Relaxed structures: Ta5C2N3

One point defect at a time was put into Ta5C2N3: C vacancy (site 1 of 2); Ta vacancy (site 1 of 5). The perfect cell has 30 atoms. Its lattice was held, and the atoms relaxed.

Ta5C2N3 (Cm), relaxed in r2SCAN:
{"group": "Cm", "cell": {"a": 7.714, "b": 2.982, "c": 10.035, "beta": 107.17}, "sites": [["C", "2a", 0.2971, 0.5, 0.8645], ["C", "2a", 0.399, 0, 0.2662], ["N", "2a", 0.1024, 0.5, 0.0683], ["N", "2a", 0.2021, 0, 0.4691], ["N", "2a", 0.4991, 0.5, 0.665], ["Ta", "2a", 0.0003, 0.5, 0.4993], ["Ta", "2a", 0.0992, 0, 0.8991], ["Ta", "2a", 0.2022, 0.5, 0.3003], ["Ta", "2a", 0.2985, 0, 0.7008], ["Ta", "2a", 0.4, 0.5, 0.1007]]}

Ta5C2N3 (Cm), relaxed in PBEsol:
{"group": "Cm", "cell": {"a": 7.68, "b": 2.964, "c": 9.992, "beta": 107.2}, "sites": [["C", "2a", 0.2974, 0.5, 0.8646], ["C", "2a", 0.3991, 0, 0.2664], ["N", "2a", 0.1023, 0.5, 0.0682], ["N", "2a", 0.2018, 0, 0.4688], ["N", "2a", 0.4992, 0.5, 0.6653], ["Ta", "2a", 0.0004, 0.5, 0.4995], ["Ta", "2a", 0.0994, 0, 0.8993], ["Ta", "2a", 0.2016, 0.5, 0.3002], ["Ta", "2a", 0.2987, 0, 0.7006], ["Ta", "2a", 0.4001, 0.5, 0.1006]]}

A neutral C vacancy (site 1 of 2) in Ta5C2N3 (Cm), 30-atom cell, relaxed in r2SCAN:
29
Lattice="3.8568 -4.4724 0.0368 -3.8568 -4.4724 -0.0368 3.053 0 -9.5594" pbc="T T T"
Ta 1.964 -5.96 -8.61
Ta 5.825 -4.472 -8.578
Ta 1.964 -2.985 -8.61
C 4.197 -5.968 -8.253
C 0.344 -4.472 -8.281
C 4.197 -2.977 -8.253
Ta -0.162 -5.958 -6.72
Ta 3.695 -4.472 -6.685
Ta -0.162 -2.987 -6.72
N 2.032 -5.957 -6.358
N -1.819 -4.472 -6.398
N 2.032 -2.988 -6.358
Ta 1.534 -7.45 -4.772
Ta 1.532 -4.472 -4.803
Ta 1.534 -1.495 -4.772
N -0.108 -5.947 -4.482
N 3.742 -4.472 -4.463
N -0.108 -2.998 -4.482
Ta 3.255 -5.978 -2.85
Ta -0.662 -4.472 -2.879
Ta 3.255 -2.967 -2.85
C 1.595 -7.425 -2.543
C 1.595 -1.52 -2.543
Ta -2.791 -4.472 -0.994
Ta 1.061 -5.972 -0.925
Ta 1.061 -2.973 -0.925
N -0.594 -7.459 -0.671
N -0.593 -4.472 -0.658
N -0.594 -1.485 -0.671

A neutral C vacancy (site 1 of 2) in Ta5C2N3 (Cm), 30-atom cell, relaxed in PBEsol:
29
Lattice="3.8399 -4.4466 0.0355 -3.8399 -4.4466 -0.0355 3.0426 0 -9.5176" pbc="T T T"
Ta 1.96 -5.926 -8.573
Ta 1.96 -2.967 -8.573
Ta 5.804 -4.447 -8.542
C 4.178 -5.933 -8.221
C 0.342 -4.447 -8.247
C 4.178 -2.96 -8.221
Ta -0.162 -5.925 -6.688
Ta 3.678 -4.447 -6.654
Ta -0.162 -2.968 -6.688
N -1.81 -4.447 -6.371
N 2.024 -5.922 -6.332
N 2.024 -2.971 -6.332
Ta 1.528 -7.407 -4.753
Ta 1.527 -4.447 -4.778
Ta 1.528 -1.486 -4.753
N -0.107 -5.913 -4.459
N -0.107 -2.98 -4.459
N 3.725 -4.447 -4.439
Ta -0.652 -4.447 -2.866
Ta 3.24 -5.94 -2.838
Ta 3.24 -2.954 -2.838
C 1.589 -7.384 -2.532
C 1.589 -1.509 -2.532
Ta -2.778 -4.447 -0.986
Ta 1.058 -5.933 -0.925
Ta 1.058 -2.96 -0.925
N -0.587 -7.413 -0.665
N -0.588 -4.447 -0.656
N -0.587 -1.48 -0.665

A neutral Ta vacancy (site 1 of 5) in Ta5C2N3 (Cm), 30-atom cell, relaxed in r2SCAN:
29
Lattice="3.8568 -4.4724 0.0368 -3.8568 -4.4724 -0.0368 3.053 0 -9.5594" pbc="T T T"
Ta 1.993 -5.909 -8.594
Ta 5.931 -4.472 -8.646
Ta 1.993 -3.036 -8.594
C 4.24 -5.963 -8.267
C 4.24 -2.982 -8.267
C 0.399 -4.472 -8.174
Ta -0.156 -5.965 -6.721
Ta 3.717 -4.472 -6.71
Ta -0.156 -2.98 -6.721
N -1.802 -4.472 -6.442
N 2.034 -5.96 -6.344
N 2.034 -2.985 -6.344
Ta 1.517 -7.465 -4.782
Ta 1.507 -4.472 -4.754
Ta 1.517 -1.48 -4.782
N -0.144 -5.947 -4.481
N 3.715 -4.472 -4.453
N -0.144 -2.997 -4.481
Ta 3.245 -5.985 -2.795
Ta -0.717 -4.472 -2.81
Ta 3.245 -2.959 -2.795
C 1.585 -7.34 -2.647
C 1.585 -1.605 -2.647
C 1.599 -4.472 -2.501
Ta 1.036 -6.002 -0.987
Ta 1.036 -2.943 -0.987
N -0.71 -7.296 -0.659
N -0.71 -1.649 -0.659
N -0.437 -4.472 -0.614

A neutral Ta vacancy (site 1 of 5) in Ta5C2N3 (Cm), 30-atom cell, relaxed in PBEsol:
29
Lattice="3.8399 -4.4466 0.0355 -3.8399 -4.4466 -0.0355 3.0426 0 -9.5176" pbc="T T T"
Ta 1.981 -5.876 -8.563
Ta 5.903 -4.447 -8.618
Ta 1.981 -3.017 -8.563
C 4.22 -5.927 -8.23
C 4.22 -2.966 -8.23
C 0.398 -4.447 -8.138
Ta -0.158 -5.932 -6.688
Ta 3.699 -4.447 -6.679
Ta -0.158 -2.961 -6.688
N -1.793 -4.447 -6.415
N 2.026 -5.925 -6.32
N 2.026 -2.968 -6.32
Ta 1.513 -7.42 -4.762
Ta 1.513 -1.473 -4.762
Ta 1.504 -4.447 -4.731
N -0.14 -5.914 -4.457
N -0.14 -2.979 -4.457
N 3.703 -4.447 -4.436
Ta 3.236 -5.943 -2.784
Ta -0.706 -4.447 -2.798
Ta 3.236 -2.95 -2.784
C 1.579 -7.297 -2.632
C 1.579 -1.596 -2.632
C 1.585 -4.447 -2.495
Ta 1.036 -5.968 -0.975
Ta 1.036 -2.925 -0.975
N -0.699 -7.259 -0.657
N -0.699 -1.635 -0.657
N -0.439 -4.447 -0.609
